Relaxed structures: HgZnO2

Films of HgZnO2 with (110) faces were cut to different thicknesses. Each has the bulk's composition, and bare surfaces. Indices refer to the conventional cell of the ordered crystal (Cmmm). The in-plane lattice was held at the bulk's, and all atoms relaxed.

HgZnO2 (Cmmm), relaxed in PBE (VASP):
{"group": "Cmmm", "cell": {"a": 8.061, "b": 9.301, "c": 3.398}, "sites": [["Hg", "4i", 0, 0.3129, 0], ["O", "4g", 0.193, 0.5, 0], ["O", "4j", 0, 0.1517, 0.5], ["Zn", "4h", 0.1796, 0, 0.5]]}

The (110) surface of HgZnO2 (Cmmm), 6.1 Å film, relaxed in PBE (VASP):
8
Lattice="6.1541 0 0 0 3.398 0 0 0 16.812" pbc="T T F"
O 3.653 0 6.576
Hg 1.561 0 6.901
Zn 4.4 1.699 7.215
O 0.201 1.699 7.479
O 4.203 1.699 9.333
Zn 0.005 1.699 9.597
Hg 2.844 0 9.911
O 0.752 0 10.236

The (110) surface of HgZnO2 (Cmmm), 12.2 Å film, relaxed in PBE (VASP):
16
Lattice="6.1541 0 0 0 3.398 0 0 0 22.9031" pbc="T T F"
O 3.697 0 6.541
Hg 1.634 0 6.983
Zn 4.416 1.699 7.21
O 0.237 1.699 7.519
O 4.165 1.699 9.286
Zn 6.136 1.699 9.564
Hg 3.004 0 10.226
O 0.693 0 10.312
O 2.836 0 12.591
Hg 0.526 0 12.677
Zn 3.548 1.699 13.339
O 5.519 1.699 13.617
O 3.292 1.699 15.384
Zn 5.268 1.699 15.693
Hg 1.896 0 15.92
O 5.987 0 16.362

The (110) surface of HgZnO2 (Cmmm), 18.3 Å film, relaxed in PBE (VASP):
24
Lattice="6.1541 0 0 0 3.398 0 0 0 28.9941" pbc="T T F"
O 3.667 0 6.535
Hg 1.602 0 6.959
Zn 4.384 1.699 7.209
O 0.208 1.699 7.494
O 4.16 1.699 9.284
Zn 6.137 1.699 9.541
O 0.697 0 10.285
Hg 3.028 0 10.263
Hg 0.486 0 12.634
O 2.798 0 12.603
Zn 3.474 1.699 13.384
O 5.48 1.699 13.588
O 3.329 1.699 15.406
Zn 5.335 1.699 15.61
Hg 2.169 0 16.36
O 6.01 0 16.391
O 1.958 0 18.709
Hg 5.78 0 18.732
Zn 2.672 1.699 19.453
O 4.649 1.699 19.71
O 2.447 1.699 21.5
Zn 4.425 1.699 21.785
Hg 1.053 0 22.035
O 5.142 0 22.459
